In2HfBr6 (C2/m)

In2HfBr6 was built from Tl2ZrBr6 (C2/m) by replacing Zr by Hf, then replacing Tl by In.

r2SCAN: meta-GGA DFT (our DFT code), gave the structure
HSE06: hybrid DFT (VASP), at the r2SCAN geometry
PBEsol: plane-wave DFT (our DFT code), relaxed for itself
DD-RSH-CAM+SOC: dielectric-dependent hybrid DFT (our DFT code), at the r2SCAN geometry

Computing times, on virtual CPUs of a shared Intel Xeon server
Method | k-points | One run
r2SCAN (our DFT code) | 5×5×4 | 2.5 min on 1 CPU
PBEsol (our DFT code) | 5×5×4 | 92 s on 1 CPU
r2SCAN (our DFT code, second run) | 5×5×4 | 1.9 min on 1 CPU
DD-RSH-CAM+SOC (our DFT code) | 3×3×3 | 8.6 min on 4 CPUs
HSE06 (VASP) | 2×2×2 | not given
One run is the wall time to compute the 9-atom cell from scratch, at fixed geometry with those k-points, plus any analysis of its bands, orbitals and charges, which differs between methods. One run of DD-RSH-CAM+SOC (our DFT code) leaves out the run for its permittivity. Semilocal runs correct the energies, forces and stresses of HSE06 (VASP) for a coarse k-mesh, and a single run's time leaves them out.

A machine-learned potential finds that this structure, once disturbed, distorts and gains at least 14 meV per atom. The formation energy's elemental references include the Br2 molecule. DD-RSH-CAM is a range-separated dielectric-dependent hybrid on PBE, with full exact exchange at short range and a share 1/ε∞ at long range. Its range is here the published mean, and isn't fitted. By the cell's electronic permittivity in r2SCAN, 1/ε∞ is 22.7%. The HSE06 k-mesh is coarse, which can put its gap about 0.05 eV off.

Property | Method and value
Band gap (eV) | r2SCAN gives 2.88, HSE06 gives 3.44, PBEsol gives 2.36, DD-RSH-CAM+SOC gives 4.13
Formation energy (eV/atom) | r2SCAN gives −1.383, PBEsol gives −1.214
Volume per atom (Å³) | r2SCAN gives 33.12, PBEsol gives 31.21
Harmonic-mean hole mass (m_e) | r2SCAN gives 1.46, HSE06 gives 1.31, PBEsol gives 1.27
Long-wavelength refractive index | r2SCAN gives 2.10, PBEsol gives 2.27
Highest TO phonon at Γ (cm⁻¹) | r2SCAN gives 203, PBEsol gives 201

In r2SCAN the gap is indirect; the valence edge is mainly Br p and In s; the conduction edge is mainly Hf d. GAM in the program VASP disagrees on the volume per atom, giving 36.63 Å³.

At 0 K, r2SCAN finds a vibration that is very soft or unstable.

Monoclinic, C2/m (No. 12), with a = 12.838 Å, b = 7.454 Å, c = 7.716 Å, β = 126.2°
Br 4i (0.2437, 0, 0.319), 8j (0.4567, 0.254, 0.193)
Hf 2a (0, 0, 0)
In 4i (0.7561, 0, 0.239)

Hf has 6 Br at 2.60 to 2.62 Å; In has 5 Br at 3.35 to 3.41 Å.